Orthorhombic CaPbTi2O6 from first principles

CaPbTi2O6 was built from BaTiO3 (Amm2) by replacing 50% of the Ba by Sr in an ordered pattern, then replacing Ba by Ca, then replacing Sr by Pb.

How was it computed?
Structure relaxed by PBEsol in the program VASP. Also run on that structure: rSCAN (VASP). Relaxed separately: the machine-learned potential SevenNet-0.

Computing times, on virtual CPUs of a shared server
Method | k-points | One run
PBEsol (VASP) | 6×6×6 | 3.8 min on 2 CPUs
rSCAN (VASP) | 6×6×6 | 8.6 min on 2 CPUs
SevenNet-0 | n/a | under 1 s on 1 CPU
One run is the wall time to compute the 10-atom cell from scratch, at fixed geometry with those k-points, plus any analysis of its bands, orbitals and charges, which differs between methods.

A machine-learned potential finds that this structure, once disturbed, distorts and gains at least 7 meV per atom. Spin-orbit coupling is left out of the properties listed below, though the crystal holds Pb. In PBEsol, the valence edge lies off the points of symmetry and was only roughly located, which at times puts the hole mass 10% or more off.

Where are the atoms?
The crystal is orthorhombic (Imm2). Its primitive cell in POSCAR format:
CaPbTi2O6
1.0
2.7396 -3.852 -2.7557
-2.7396 3.852 -2.7557
2.7396 3.852 -2.7557
O Ti Pb Ca
6 2 1 1
Direct
0.9482 0.9908 0.5263
0.5172 0.9908 0.9574
0.9482 0.4746 0.0426
0.5172 0.4746 0.4737
0.4409 0.4409 0
0.0709 0.5709 0.5
0.7538 0.5044 0.7506
0.255 0.5044 0.2494
0.9974 0.9974 0
0.5109 0.0109 0.5

Ca has 5 O at 2.42 to 2.45 Å; Ti has 6 O at 1.91 to 2.02 Å.

What is known of its stability?
At 0 K, SevenNet-0 finds it unstable, with imaginary vibration at the zone centre (down to 94i cm⁻¹).

What does the calculation predict?
Property | PBEsol | SevenNet-0 | rSCAN
Band gap (eV) | 1.78 | n/a | 2.10
Formation energy (eV/atom) | −2.824 | −2.739 | n/a
Volume per atom (Å³) | 11.63 | 12.11 | n/a
Harmonic-mean hole mass (m_e) | 1.38 | n/a | 1.37

In PBEsol the gap is indirect; the valence edge is mainly O p and Pb s; the conduction edge is mainly Ti d.